Relaxed structures: Hf2Zr2C3N

Biaxial strain was applied to Hf2Zr2C3N in the (10-10) plane. Positive strain is tensile. Indices refer to the conventional cell of the ordered crystal (R-3m). The atoms and the rest of the lattice relaxed, so that the only stress is the imposed one.

Hf2Zr2C3N (R-3m), relaxed in PBE (VASP):
{"group": "R-3m", "cell": {"a": 3.293, "c": 32.181}, "sites": [["C", "3b", 0, 0, 0.5], ["C", "6c", 0, 0, 0.2505], ["Hf", "6c", 0, 0, 0.1257], ["N", "3a", 0, 0, 0], ["Zr", "6c", 0, 0, 0.3762]]}

Hf2Zr2C3N (R-3m), -0.8% biaxial strain in the (10-10) plane, relaxed in PBE (VASP):
{"group": "C2/m", "cell": {"a": 5.728, "b": 3.267, "c": 10.812, "beta": 100.21}, "sites": [["C", "2d", 0, 0.5, 0.5], ["C", "4i", 0.2495, 0.5, 0.2484], ["Hf", "4i", 0.1259, 0, 0.3772], ["N", "2a", 0, 0, 0], ["Zr", "4i", 0.1231, 0.5, 0.8714]]}

Hf2Zr2C3N (R-3m), +0.8% biaxial strain in the (10-10) plane, relaxed in PBE (VASP):
{"group": "C2/m", "cell": {"a": 5.682, "b": 3.32, "c": 10.977, "beta": 99.91}, "sites": [["C", "2d", 0, 0.5, 0.5], ["C", "4i", 0.2494, 0.5, 0.2485], ["Hf", "4i", 0.1255, 0, 0.3773], ["N", "2a", 0, 0, 0], ["Zr", "4i", 0.1245, 0.5, 0.8711]]}

Hf2Zr2C3N (R-3m), +1.6% biaxial strain in the (10-10) plane, relaxed in PBE (VASP):
{"group": "C2/m", "cell": {"a": 5.66, "b": 3.346, "c": 11.06, "beta": 99.79}, "sites": [["C", "2d", 0, 0.5, 0.5], ["C", "4i", 0.2494, 0.5, 0.2486], ["Hf", "4i", 0.1253, 0, 0.3774], ["N", "2a", 0, 0, 0], ["Zr", "4i", 0.1253, 0.5, 0.8709]]}

Hf2Zr2C3N (R-3m), +1.6% biaxial strain in the (10-10) plane, other dimensions held, relaxed in PBE (VASP):
{"group": "C2/m", "cell": {"a": 5.704, "b": 3.346, "c": 11.063, "beta": 99.9}, "sites": [["C", "2d", 0, 0.5, 0.5], ["C", "4i", 0.2494, 0.5, 0.2485], ["Hf", "4i", 0.1255, 0, 0.3774], ["N", "2a", 0, 0, 0], ["Zr", "4i", 0.1248, 0.5, 0.8708]]}
